Relaxed structures: TaW3MoN5

In TaW3MoN5, one N atom in 20 (site 1 of 5) was replaced by O, P or Cl. All runs used one cell of 40 atoms, in which the atoms and the lattice relaxed.

TaW3MoN5 (P3m1), relaxed in r2SCAN:
{"group": "P3m1", "cell": {"a": 2.878, "c": 14.359}, "sites": [["Mo", "1a", 0, 0, 0.2992], ["N", "1c", "2/3", "1/3", 0.1948], ["N", "1c", "2/3", "1/3", 0.4058], ["N", "1c", "2/3", "1/3", 0.5989], ["N", "1c", "2/3", "1/3", 0.8016], ["N", "1c", "2/3", "1/3", 0.999], ["Ta", "1a", 0, 0, 0.7001], ["W", "1a", 0, 0, 0.1005], ["W", "1a", 0, 0, 0.499], ["W", "1a", 0, 0, 0.9012]]}

TaW3MoN5 (P3m1), relaxed in PBEsol:
{"group": "P3m1", "cell": {"a": 2.866, "c": 14.276}, "sites": [["Mo", "1a", 0, 0, 0.2992], ["N", "1c", "2/3", "1/3", 0.196], ["N", "1c", "2/3", "1/3", 0.4046], ["N", "1c", "2/3", "1/3", 0.5985], ["N", "1c", "2/3", "1/3", 0.8016], ["N", "1c", "2/3", "1/3", 0.9994], ["Ta", "1a", 0, 0, 0.6999], ["W", "1a", 0, 0, 0.101], ["W", "1a", 0, 0, 0.4985], ["W", "1a", 0, 0, 0.9013]]}

TaW3MoN5 (P3m1), relaxed in r2SCAN+D3(BJ)-ATM:
{"group": "P3m1", "cell": {"a": 2.873, "c": 14.338}, "sites": [["Mo", "1a", 0, 0, 0.2992], ["N", "1c", "2/3", "1/3", 0.1949], ["N", "1c", "2/3", "1/3", 0.4057], ["N", "1c", "2/3", "1/3", 0.5988], ["N", "1c", "2/3", "1/3", 0.8016], ["N", "1c", "2/3", "1/3", 0.9991], ["Ta", "1a", 0, 0, 0.7001], ["W", "1a", 0, 0, 0.1005], ["W", "1a", 0, 0, 0.499], ["W", "1a", 0, 0, 0.9012]]}

TaW3MoN5 (P3m1), relaxed in HSE06:
{"group": "P3m1", "cell": {"a": 2.864, "c": 14.279}, "sites": [["Mo", "1a", 0, 0, 0.2991], ["N", "1b", "1/3", "2/3", 0.1953], ["N", "1b", "1/3", "2/3", 0.4055], ["N", "1b", "1/3", "2/3", 0.5985], ["N", "1b", "1/3", "2/3", 0.8017], ["N", "1b", "1/3", "2/3", 0.9991], ["Ta", "1a", 0, 0, 0.7], ["W", "1a", 0, 0, 0.1008], ["W", "1a", 0, 0, 0.4987], ["W", "1a", 0, 0, 0.9014]]}

O substituting for N (site 1 of 5) in TaW3MoN5 (P3m1), 1 in 20, relaxed in r2SCAN:
{"group": "P3m1", "cell": {"a": 5.755, "c": 14.487}, "sites": [["Mo", "1c", "2/3", "1/3", 0.6962], ["Mo", "3d", 0.1517, 0.3034, 0.7022], ["N", "1a", 0, 0, 0.1984], ["N", "1a", 0, 0, 0.4016], ["N", "1a", 0, 0, 0.5905], ["N", "1a", 0, 0, 0.8116], ["N", "3d", 0.002, 0.501, 0.5917], ["N", "3d", 0.5002, 0.0004, 0.4012], ["N", "3d", 0.5004, 0.0007, 0.2018], ["N", "3d", 0.5009, 0.0017, 0.004], ["N", "3d", 0.502, 0.0041, 0.798], ["O", "1a", 0, 0, 0.0118], ["Ta", "1c", "2/3", "1/3", 0.3009], ["Ta", "3d", 0.1665, 0.3331, 0.3006], ["W", "1c", "2/3", "1/3", 0.1004], ["W", "1c", "2/3", "1/3", 0.5004], ["W", "1c", "2/3", "1/3", 0.8939], ["W", "3d", 0.1669, 0.3338, 0.4996], ["W", "3d", 0.1756, 0.3512, 0.1014], ["W", "3d", 0.1806, 0.3613, 0.8977]]}

O substituting for N (site 1 of 5) in TaW3MoN5 (P3m1), 1 in 20, relaxed in PBEsol:
{"group": "P3m1", "cell": {"a": 5.734, "c": 14.354}, "sites": [["Mo", "1c", "2/3", "1/3", 0.6991], ["Mo", "3d", 0.162, 0.3241, 0.6996], ["N", "1a", 0, 0, 0.1999], ["N", "1a", 0, 0, 0.4024], ["N", "1a", 0, 0, 0.5957], ["N", "1a", 0, 0, 0.809], ["N", "3d", 0.0021, 0.5011, 0.5946], ["N", "3d", 0.5001, 0.0001, 0.4021], ["N", "3d", 0.5001, 0.0001, 0.9998], ["N", "3d", 0.5002, 0.0004, 0.2006], ["N", "3d", 0.5008, 0.0015, 0.7975], ["O", "1a", 0, 0, 0.0178], ["Ta", "1c", "2/3", "1/3", 0.3016], ["Ta", "3d", 0.1665, 0.333, 0.3009], ["W", "1c", "2/3", "1/3", 0.0997], ["W", "1c", "2/3", "1/3", 0.5021], ["W", "1c", "2/3", "1/3", 0.8967], ["W", "3d", 0.1667, 0.3333, 0.5011], ["W", "3d", 0.1745, 0.349, 0.8947], ["W", "3d", 0.1746, 0.3492, 0.1009]]}

O substituting for N (site 1 of 5) in TaW3MoN5 (P3m1), 1 in 20, relaxed in r2SCAN+D3(BJ)-ATM:
{"group": "P3m1", "cell": {"a": 5.744, "c": 14.465}, "sites": [["Mo", "1c", "2/3", "1/3", 0.6963], ["Mo", "3d", 0.1521, 0.3041, 0.702], ["N", "1a", 0, 0, 0.1984], ["N", "1a", 0, 0, 0.4016], ["N", "1a", 0, 0, 0.5906], ["N", "1a", 0, 0, 0.8114], ["N", "3d", 0.0022, 0.5011, 0.5921], ["N", "3d", 0.5002, 0.0004, 0.4013], ["N", "3d", 0.5004, 0.0007, 0.2018], ["N", "3d", 0.5009, 0.0017, 0.0038], ["N", "3d", 0.5019, 0.0037, 0.7979], ["O", "1a", 0, 0, 0.0114], ["Ta", "1c", "2/3", "1/3", 0.301], ["Ta", "3d", 0.1665, 0.3331, 0.3006], ["W", "1c", "2/3", "1/3", 0.1004], ["W", "1c", "2/3", "1/3", 0.5005], ["W", "1c", "2/3", "1/3", 0.894], ["W", "3d", 0.1669, 0.3338, 0.4996], ["W", "3d", 0.1755, 0.351, 0.1013], ["W", "3d", 0.1802, 0.3604, 0.8977]]}

O substituting for N (site 1 of 5) in TaW3MoN5 (P3m1), 1 in 20, relaxed in HSE06:
{"group": "P3m1", "cell": {"a": 5.732, "c": 14.413}, "sites": [["Mo", "1c", "2/3", "1/3", 0.6953], ["Mo", "3d", 0.1506, 0.3011, 0.703], ["N", "1a", 0, 0, 0.1987], ["N", "1a", 0, 0, 0.4019], ["N", "1a", 0, 0, 0.5903], ["N", "1a", 0, 0, 0.8097], ["N", "3d", 0.0028, 0.5014, 0.5918], ["N", "3d", 0.5002, 0.0005, 0.4015], ["N", "3d", 0.5005, 0.001, 0.2018], ["N", "3d", 0.5012, 0.0023, 0.0052], ["N", "3d", 0.5032, 0.0063, 0.7963], ["O", "1a", 0, 0, 0.0127], ["Ta", "1c", "2/3", "1/3", 0.3011], ["Ta", "3d", 0.1666, 0.3332, 0.3007], ["W", "1c", "2/3", "1/3", 0.1002], ["W", "1c", "2/3", "1/3", 0.5008], ["W", "1c", "2/3", "1/3", 0.8923], ["W", "3d", 0.1667, 0.3334, 0.4998], ["W", "3d", 0.1756, 0.3512, 0.1015], ["W", "3d", 0.1831, 0.3661, 0.8974]]}

P substituting for N (site 1 of 5) in TaW3MoN5 (P3m1), 1 in 20, relaxed in r2SCAN:
{"group": "P3m1", "cell": {"a": 5.804, "c": 14.444}, "sites": [["Mo", "1c", "2/3", "1/3", 0.7024], ["Mo", "3d", 0.1718, 0.3436, 0.6983], ["N", "1a", 0, 0, 0.2019], ["N", "1a", 0, 0, 0.403], ["N", "1a", 0, 0, 0.5934], ["N", "1a", 0, 0, 0.7943], ["N", "3d", 0.0004, 0.5002, 0.4028], ["N", "3d", 0.5003, 0.0007, 0.5932], ["N", "3d", 0.5005, 0.001, 0.0033], ["N", "3d", 0.5026, 0.0052, 0.2034], ["N", "3d", 0.5048, 0.0097, 0.8003], ["P", "1a", 0, 0, 0.9977], ["Ta", "1c", "2/3", "1/3", 0.3029], ["Ta", "3d", 0.1664, 0.3329, 0.3019], ["W", "1c", "2/3", "1/3", 0.1021], ["W", "1c", "2/3", "1/3", 0.502], ["W", "1c", "2/3", "1/3", 0.8983], ["W", "3d", 0.1675, 0.335, 0.5009], ["W", "3d", 0.1754, 0.3508, 0.1036], ["W", "3d", 0.1763, 0.3526, 0.8928]]}

P substituting for N (site 1 of 5) in TaW3MoN5 (P3m1), 1 in 20, relaxed in PBEsol:
{"group": "P3m1", "cell": {"a": 5.779, "c": 14.362}, "sites": [["Mo", "1c", "2/3", "1/3", 0.7013], ["Mo", "3d", 0.1696, 0.3392, 0.6981], ["N", "1a", 0, 0, 0.2017], ["N", "1a", 0, 0, 0.4033], ["N", "1a", 0, 0, 0.595], ["N", "1a", 0, 0, 0.7948], ["N", "3d", 0, 0.5, 0.0028], ["N", "3d", 0.0004, 0.5002, 0.4031], ["N", "3d", 0.5001, 0.0002, 0.5945], ["N", "3d", 0.5027, 0.0054, 0.2034], ["N", "3d", 0.5045, 0.009, 0.7989], ["P", "1a", 0, 0, 0.9979], ["Ta", "1c", "2/3", "1/3", 0.3031], ["Ta", "3d", 0.1665, 0.3329, 0.3021], ["W", "1c", "2/3", "1/3", 0.1017], ["W", "1c", "2/3", "1/3", 0.5026], ["W", "1c", "2/3", "1/3", 0.8977], ["W", "3d", 0.1673, 0.3346, 0.5014], ["W", "3d", 0.1755, 0.3509, 0.1037], ["W", "3d", 0.1759, 0.3517, 0.8924]]}

P substituting for N (site 1 of 5) in TaW3MoN5 (P3m1), 1 in 20, relaxed in r2SCAN+D3(BJ)-ATM:
{"group": "P3m1", "cell": {"a": 5.793, "c": 14.421}, "sites": [["Mo", "1c", "2/3", "1/3", 0.7024], ["Mo", "3d", 0.172, 0.344, 0.6983], ["N", "1a", 0, 0, 0.2018], ["N", "1a", 0, 0, 0.403], ["N", "1a", 0, 0, 0.5937], ["N", "1a", 0, 0, 0.795], ["N", "3d", 0.0005, 0.5002, 0.4028], ["N", "3d", 0.5003, 0.0006, 0.5933], ["N", "3d", 0.5004, 0.0009, 0.003], ["N", "3d", 0.5026, 0.0053, 0.2033], ["N", "3d", 0.5047, 0.0094, 0.8003], ["P", "1a", 0, 0, 0.9979], ["Ta", "1c", "2/3", "1/3", 0.3029], ["Ta", "3d", 0.1664, 0.3328, 0.3019], ["W", "1c", "2/3", "1/3", 0.102], ["W", "1c", "2/3", "1/3", 0.502], ["W", "1c", "2/3", "1/3", 0.8984], ["W", "3d", 0.1675, 0.335, 0.501], ["W", "3d", 0.1755, 0.351, 0.1036], ["W", "3d", 0.176, 0.352, 0.8929]]}

P substituting for N (site 1 of 5) in TaW3MoN5 (P3m1), 1 in 20, relaxed in HSE06:
{"group": "P3m1", "cell": {"a": 5.776, "c": 14.38}, "sites": [["Mo", "1c", "2/3", "1/3", 0.7046], ["Mo", "3d", 0.1752, 0.3504, 0.6982], ["N", "1a", 0, 0, 0.2014], ["N", "1a", 0, 0, 0.4031], ["N", "1a", 0, 0, 0.5936], ["N", "1a", 0, 0, 0.7952], ["N", "3d", 0.0008, 0.5004, 0.403], ["N", "3d", 0.5004, 0.0009, 0.5926], ["N", "3d", 0.5008, 0.0016, 0.0035], ["N", "3d", 0.5028, 0.0057, 0.2035], ["N", "3d", 0.5049, 0.0098, 0.8002], ["P", "1a", 0, 0, 0.9976], ["Ta", "1c", "2/3", "1/3", 0.3029], ["Ta", "3d", 0.1664, 0.3329, 0.3017], ["W", "1c", "2/3", "1/3", 0.1021], ["W", "1c", "2/3", "1/3", 0.5021], ["W", "1c", "2/3", "1/3", 0.8991], ["W", "3d", 0.1679, 0.3358, 0.5009], ["W", "3d", 0.1761, 0.3521, 0.1034], ["W", "3d", 0.1765, 0.3531, 0.8924]]}

Cl substituting for N (site 1 of 5) in TaW3MoN5 (P3m1), 1 in 20, relaxed in r2SCAN:
{"group": "P3m1", "cell": {"a": 5.794, "c": 14.57}, "sites": [["Cl", "1a", 0, 0, 0.9943], ["Mo", "1c", "2/3", "1/3", 0.6992], ["Mo", "3d", 0.1662, 0.3324, 0.6963], ["N", "1a", 0, 0, 0.2006], ["N", "1a", 0, 0, 0.404], ["N", "1a", 0, 0, 0.5926], ["N", "1a", 0, 0, 0.7886], ["N", "3d", 0.0007, 0.5003, 0.404], ["N", "3d", 0.0011, 0.5006, 0.5935], ["N", "3d", 0.5018, 0.0035, 0.2079], ["N", "3d", 0.5019, 0.0039, 0.0097], ["N", "3d", 0.5042, 0.0084, 0.7932], ["Ta", "1c", "2/3", "1/3", 0.3044], ["Ta", "3d", 0.1668, 0.3336, 0.3035], ["W", "1c", "2/3", "1/3", 0.1052], ["W", "1c", "2/3", "1/3", 0.5032], ["W", "1c", "2/3", "1/3", 0.8947], ["W", "3d", 0.1671, 0.3342, 0.5007], ["W", "3d", 0.178, 0.3559, 0.1068], ["W", "3d", 0.1861, 0.3723, 0.8889]]}

Cl substituting for N (site 1 of 5) in TaW3MoN5 (P3m1), 1 in 20, relaxed in PBEsol:
{"group": "P3m1", "cell": {"a": 5.765, "c": 14.465}, "sites": [["Cl", "1a", 0, 0, 0.9956], ["Mo", "1c", "2/3", "1/3", 0.6993], ["Mo", "3d", 0.1659, 0.3319, 0.6969], ["N", "1a", 0, 0, 0.2011], ["N", "1a", 0, 0, 0.4038], ["N", "1a", 0, 0, 0.5941], ["N", "1a", 0, 0, 0.7924], ["N", "3d", 0.0007, 0.5003, 0.4039], ["N", "3d", 0.0011, 0.5005, 0.5944], ["N", "3d", 0.5013, 0.0027, 0.0067], ["N", "3d", 0.5018, 0.0035, 0.2067], ["N", "3d", 0.5036, 0.0071, 0.7939], ["Ta", "1c", "2/3", "1/3", 0.3041], ["Ta", "3d", 0.1667, 0.3334, 0.3032], ["W", "1c", "2/3", "1/3", 0.104], ["W", "1c", "2/3", "1/3", 0.5034], ["W", "1c", "2/3", "1/3", 0.8952], ["W", "3d", 0.1669, 0.3338, 0.5012], ["W", "3d", 0.1774, 0.3547, 0.106], ["W", "3d", 0.1821, 0.3642, 0.8895]]}

Cl substituting for N (site 1 of 5) in TaW3MoN5 (P3m1), 1 in 20, relaxed in r2SCAN+D3(BJ)-ATM:
{"group": "P3m1", "cell": {"a": 5.782, "c": 14.543}, "sites": [["Cl", "1a", 0, 0, 0.9946], ["Mo", "1c", "2/3", "1/3", 0.6991], ["Mo", "3d", 0.1665, 0.333, 0.6964], ["N", "1a", 0, 0, 0.2007], ["N", "1a", 0, 0, 0.4041], ["N", "1a", 0, 0, 0.593], ["N", "1a", 0, 0, 0.7894], ["N", "3d", 0.0006, 0.5003, 0.404], ["N", "3d", 0.001, 0.5005, 0.5936], ["N", "3d", 0.5018, 0.0035, 0.2077], ["N", "3d", 0.5019, 0.0037, 0.0088], ["N", "3d", 0.5041, 0.0082, 0.7933], ["Ta", "1c", "2/3", "1/3", 0.3043], ["Ta", "3d", 0.1668, 0.3336, 0.3034], ["W", "1c", "2/3", "1/3", 0.105], ["W", "1c", "2/3", "1/3", 0.5031], ["W", "1c", "2/3", "1/3", 0.8949], ["W", "3d", 0.1671, 0.3343, 0.5008], ["W", "3d", 0.1779, 0.3559, 0.1066], ["W", "3d", 0.1856, 0.3711, 0.8892]]}

Cl substituting for N (site 1 of 5) in TaW3MoN5 (P3m1), 1 in 20, relaxed in HSE06:
{"group": "P3m1", "cell": {"a": 5.773, "c": 14.477}, "sites": [["Cl", "1a", 0, 0, 0.9933], ["Mo", "1c", "2/3", "1/3", 0.7012], ["Mo", "3d", 0.1697, 0.3394, 0.6962], ["N", "1a", 0, 0, 0.2], ["N", "1a", 0, 0, 0.4052], ["N", "1a", 0, 0, 0.5935], ["N", "1a", 0, 0, 0.7858], ["N", "3d", 0.0012, 0.5006, 0.4046], ["N", "3d", 0.5004, 0.0009, 0.5939], ["N", "3d", 0.5021, 0.0041, 0.2082], ["N", "3d", 0.5028, 0.0057, 0.0092], ["N", "3d", 0.505, 0.0099, 0.7922], ["Ta", "1c", "2/3", "1/3", 0.3044], ["Ta", "3d", 0.167, 0.3339, 0.3037], ["W", "1c", "2/3", "1/3", 0.1051], ["W", "1c", "2/3", "1/3", 0.5033], ["W", "1c", "2/3", "1/3", 0.8952], ["W", "3d", 0.1681, 0.3362, 0.5014], ["W", "3d", 0.1786, 0.3571, 0.1065], ["W", "3d", 0.1878, 0.3755, 0.8885]]}
